Crystal record: Sc8MnFeCu6 (Fmmm)

This crystal was modelled from Hf4FeCu3 (Pmmm) by replacing Hf by Sc, then replacing 50% of the Fe by Mn in an ordered pattern.

Method
We optimised the atoms and lattice with plane-wave r2SCAN in VASP, keeping the symmetry. For comparison we relaxed it with PBEsol (GPAW) and the machine-learned potential PET-OMat-S.

Computing times, on virtual CPUs of a shared Intel Xeon server
Method | k-points | One run
r2SCAN (VASP) | 6×6×6 | not given
PBEsol (GPAW) | 6×6×6 | 34 min on 8 CPUs
PET-OMat-S | n/a | under 1 s on 1 CPU
PBEsol+DMFT (w2dynamics) | 6×6×6 | not given
One run is the wall time to compute the 16-atom cell from scratch, at fixed geometry with those k-points, plus any analysis of its bands, orbitals and charges, which differs between methods. DMFT's k-points and times are for primitive cells, which can have fewer atoms, and one run covers its bands and all the iterations of its loop.

r2SCAN tends to overstate a metal's moments. The formation energy's elemental references include antiferromagnetic fcc Mn. The spins were started parallel, and another order may lie lower.

Structure
The crystal is orthorhombic (Fmmm). Its primitive cell in extended XYZ format, in Å:
16
Lattice="3.2442 -4.6128 0 3.2442 4.6128 0 -3.2442 0 9.216" pbc="T T T"
Mn 1.622 2.306 0
Fe 1.622 -2.306 0
Cu 1.622 2.306 4.496
Cu 1.622 -2.306 4.72
Cu 4.866 -0.099 2.262
Cu 1.622 0.099 2.262
Cu -1.622 0.099 6.954
Cu 1.622 -0.099 6.954
Sc 0 0 0
Sc 3.244 0 0
Sc 0 0 4.608
Sc 3.244 0 4.608
Sc 3.319 2.306 2.323
Sc 3.169 -2.306 2.323
Sc -0.075 -2.306 6.893
Sc 0.075 2.306 6.893

Stability
At 0 K, PET-OMat-S finds no imaginary vibration in a supercell of 64 atoms. Its r2SCAN energy of mixing from Sc4FeCu3 and Sc4MnCu3 in the Pmmm structure is −11 meV/atom.

Properties
Property | Method and value
Formation energy (eV/atom) | r2SCAN gives −0.199, PBEsol gives −0.203, PET-OMat-S gives −0.201
Spin moment per atom (μB) | r2SCAN gives 0.29, PBEsol gives 0.03
Volume per atom (Å³) | r2SCAN gives 17.24, PBEsol gives 16.10, PET-OMat-S gives 16.92
Bulk modulus (GPa) | PET-OMat-S gives 80

It has no band gap in r2SCAN. Dynamical mean-field theory (PBEsol+DMFT in w2dynamics; U = 6.6 eV and J = 0.82 eV on Fe d; U = 6 eV and J = 0.76 eV on Mn d) describes the paramagnet at 600 K. Such results depend on U and J. The paramagnet is a metal whose carriers scatter strongly off the large moments of Mn, so no mass enhancement is given. It has unscreened d moments of up to 3.0 μB.